Relaxed structures: PbCdTe2

In PbCdTe2, one Cd atom in 7 was replaced by Zn, In or Bi. All runs used one cell of 28 atoms, in which the atoms and the lattice relaxed.

Zn substituting for Cd in PbCdTe2 (R3m), 1 in 7, relaxed in PBE+D3(BJ) (GPAW):
{"group": "R3", "cell": {"a": 11.944, "c": 24.927}, "sites": [["Cd", "9b", 0.0498, 0.2393, 0.5115], ["Cd", "9b", 0.1475, 0.7207, 0.8443], ["Pb", "3a", 0, 0, 0.9642], ["Pb", "9b", 0.0466, 0.236, 0.6328], ["Pb", "9b", 0.144, 0.7154, 0.9662], ["Te", "3a", 0, 0, 0.478], ["Te", "3a", 0, 0, 0.6953], ["Te", "9b", 0.0496, 0.2396, 0.3612], ["Te", "9b", 0.054, 0.2412, 0.1445], ["Te", "9b", 0.1429, 0.7151, 0.6935], ["Te", "9b", 0.1527, 0.7107, 0.4858], ["Zn", "3a", 0, 0, 0.8475]]}
